Relaxed structures: Hf3ScTi4P4

In Hf3ScTi4P4, every P atom was replaced by As or Sb. Each began in the structure of Hf3ScTi4P4, and the atoms and the lattice relaxed within its symmetry.

Hf3ScTi4P4 (I4mm), relaxed in HSE06:
{"group": "I4mm", "cell": {"a": 5.166, "c": 14.408}, "sites": [["Hf", "2a", 0, 0, 0.5673], ["Hf", "4b", 0, 0.5, 0.4319], ["P", "2a", 0, 0, 0.3763], ["P", "2a", 0, 0, 0.8756], ["P", "4b", 0, 0.5, 0.1239], ["Sc", "2a", 0, 0, 0.0682], ["Ti", "8c", 0.2497, 0.2497, 0.2503]]}

Hf3ScTi4As4 (I4mm), relaxed in PBEsol:
{"group": "I4mm", "cell": {"a": 5.247, "c": 14.715}, "sites": [["As", "2a", 0, 0, 0.3781], ["As", "2a", 0, 0, 0.8782], ["As", "4b", 0, 0.5, 0.1217], ["Hf", "2a", 0, 0, 0.5672], ["Hf", "4b", 0, 0.5, 0.432], ["Sc", "2a", 0, 0, 0.0679], ["Ti", "8c", 0.2499, 0.2499, 0.2502]]}

Hf3ScTi4As4 (I4mm), relaxed in r2SCAN+SOC:
{"group": "I4mm", "cell": {"a": 5.287, "c": 14.851}, "sites": [["As", "2a", 0, 0, 0.378], ["As", "2a", 0, 0, 0.8783], ["As", "4b", 0, 0.5, 0.1218], ["Hf", "2a", 0, 0, 0.5665], ["Hf", "4b", 0, 0.5, 0.4324], ["Sc", "2a", 0, 0, 0.0676], ["Ti", "8c", 0.25, 0.25, 0.2503]]}

Hf3ScTi4As4 (I4mm), relaxed in HSE06:
{"group": "I4mm", "cell": {"a": 5.28, "c": 14.843}, "sites": [["As", "2a", 0, 0, 0.3768], ["As", "2a", 0, 0, 0.877], ["As", "4b", 0, 0.5, 0.123], ["Hf", "2a", 0, 0, 0.5661], ["Hf", "4b", 0, 0.5, 0.4328], ["Sc", "2a", 0, 0, 0.0676], ["Ti", "8c", 0.2499, 0.2499, 0.2503]]}

Hf3ScTi4Sb4 (I4mm), relaxed in PBEsol:
{"group": "I4mm", "cell": {"a": 5.513, "c": 15.533}, "sites": [["Hf", "2a", 0, 0, 0.5652], ["Hf", "4b", 0, 0.5, 0.4333], ["Sb", "2a", 0, 0, 0.3784], ["Sb", "2a", 0, 0, 0.8791], ["Sb", "4b", 0, 0.5, 0.1212], ["Sc", "2a", 0, 0, 0.0669], ["Ti", "8c", 0.2498, 0.2498, 0.7504]]}

Hf3ScTi4Sb4 (I4mm), relaxed in r2SCAN+SOC:
{"group": "I4mm", "cell": {"a": 5.566, "c": 15.647}, "sites": [["Hf", "2a", 0, 0, 0.5649], ["Hf", "4b", 0, 0.5, 0.4332], ["Sb", "2a", 0, 0, 0.3785], ["Sb", "2a", 0, 0, 0.8792], ["Sb", "4b", 0, 0.5, 0.1211], ["Sc", "2a", 0, 0, 0.0671], ["Ti", "8c", 0.2498, 0.2498, 0.7504]]}

Hf3ScTi4Sb4 (I4mm), relaxed in HSE06:
{"group": "I4mm", "cell": {"a": 5.552, "c": 15.643}, "sites": [["Hf", "2a", 0, 0, 0.5644], ["Hf", "4b", 0, 0.5, 0.4337], ["Sb", "2a", 0, 0, 0.3774], ["Sb", "2a", 0, 0, 0.8781], ["Sb", "4b", 0, 0.5, 0.1222], ["Sc", "2a", 0, 0, 0.067], ["Ti", "8c", 0.2499, 0.2499, 0.7504]]}

Hf3ScTi4As4 (I4mm), held on the lattice of Hf3ScTi4P4, relaxed in r2SCAN:
{"group": "I4mm", "cell": {"a": 5.175, "c": 14.423}, "sites": [["As", "2a", 0, 0, 0.3785], ["As", "2a", 0, 0, 0.879], ["As", "4b", 0, 0.5, 0.1212], ["Hf", "2a", 0, 0, 0.567], ["Hf", "4b", 0, 0.5, 0.4323], ["Sc", "2a", 0, 0, 0.0678], ["Ti", "8c", 0.25, 0.25, 0.2502]]}

Hf3ScTi4As4 (I4mm), held on the lattice of Hf3ScTi4P4, relaxed in PBEsol:
{"group": "I4mm", "cell": {"a": 5.131, "c": 14.297}, "sites": [["As", "2a", 0, 0, 0.3786], ["As", "2a", 0, 0, 0.879], ["As", "4b", 0, 0.5, 0.1211], ["Hf", "2a", 0, 0, 0.5676], ["Hf", "4b", 0, 0.5, 0.432], ["Sc", "2a", 0, 0, 0.0681], ["Ti", "8c", 0.25, 0.25, 0.2501]]}

Hf3ScTi4As4 (I4mm), held on the lattice of Hf3ScTi4P4, relaxed in r2SCAN+SOC:
{"group": "I4mm", "cell": {"a": 5.173, "c": 14.42}, "sites": [["As", "2a", 0, 0, 0.3786], ["As", "2a", 0, 0, 0.879], ["As", "4b", 0, 0.5, 0.1211], ["Hf", "2a", 0, 0, 0.567], ["Hf", "4b", 0, 0.5, 0.4323], ["Sc", "2a", 0, 0, 0.0678], ["Ti", "8c", 0.25, 0.25, 0.2502]]}

Hf3ScTi4As4 (I4mm), held on the lattice of Hf3ScTi4P4, relaxed in HSE06:
{"group": "I4mm", "cell": {"a": 5.166, "c": 14.408}, "sites": [["As", "2a", 0, 0, 0.3775], ["As", "2a", 0, 0, 0.8778], ["As", "4b", 0, 0.5, 0.1222], ["Hf", "2a", 0, 0, 0.5665], ["Hf", "4b", 0, 0.5, 0.4328], ["Sc", "2a", 0, 0, 0.0676], ["Ti", "8c", 0.2499, 0.2499, 0.2502]]}
